ScZr2Si (I-4m2)

This crystal was derived from ScZr2Al (I-4m2) by replacing Al by Si.

How was it computed?
The geometry is from r2SCAN (our DFT code, 500 eV cutoff) under symmetry constraints. Values from the hybrid HSE06 (our DFT code) follow a separate relaxation.

Computing times, on virtual CPUs of a shared Intel Xeon server
Method | k-points | One run
r2SCAN (our DFT code) | 11×11×11 | 92 s on 1 CPU
SCAN (GPAW) | 11×11×11 | not given
HSE06 (our DFT code) | 9×9×9 | 66 s on 6 CPUs
One run is the wall time to compute the 4-atom cell from scratch, at fixed geometry with those k-points, plus any analysis of its bands, orbitals and charges, which differs between methods.

The plasma energy is the unscreened one, from the bands' slopes on the Fermi surface, which was sampled on a fine grid of its own, and not on the k-mesh. It is not the plasmon's energy, which is shifted by transitions between bands. Among metals that have been measured, Drude fits to optical data mostly come within 10% of such values for simple and noble metals. They are up to about 40% lower for transition metals and their compounds, and lower still for strongly correlated ones. The mean over directions is a root mean square, and can be far from the value in any one direction: here the values in the basal plane and along c differ by a factor of up to 1.6. The product ρλ of resistivity and mean free path follows from the Fermi surface alone, which was sampled on a fine grid of its own, and not on the k-mesh. It assumes one mean free path λ for all electrons, and gives neither ρ nor λ by itself. The smaller it is, the less resistivity a thin film's or wire's surfaces add. As a guide to real films it is rough: among metals that have been measured, fits to resistivity against thickness match it for some, and are larger for most, at times tenfold. The mean over directions is a harmonic one, and can be far from the value in any one direction: here the values in the basal plane and along c differ by a factor of up to 2.1. HSE06 tends to make a metal's bands too wide and its moments too large, so a GGA is often nearer to measurement.

Where are the atoms?
The crystal is tetragonal (I-4m2). Its primitive cell in JSON:
{"lattice_angstrom": [[-2.0765, 2.0765, 4.639], [2.0765, -2.0765, 4.639], [2.0765, 2.0765, -4.639]], "species": ["Si", "Sc", "Zr", "Zr"], "fractional": [[0.75, 0.25, 0.5], [0.0, 0.0, 0.0], [0.5, 0.5, 0.0], [0.25, 0.75, 0.5]]}

What does the calculation predict?
Formation energy (eV/atom): r2SCAN gives −0.343, HSE06 gives −0.326
Volume per atom (Å³): r2SCAN gives 20.00, HSE06 gives 20.06
Drude plasma energy (mean over directions), in eV: r2SCAN gives 3.20
Resistivity times mean free path, ρλ (mean over directions), in 10⁻¹⁶ Ω m²: r2SCAN gives 14.0

It has no band gap in r2SCAN, and the states at the Fermi level are mainly Zr d and Sc d. It has none in HSE06 either.

What is known of its stability?
At 0 K, r2SCAN finds no imaginary vibration at the zone centre, though PBEsol in our DFT code finds an imaginary vibration in a supercell of 256 atoms, which may only come from too few k-points.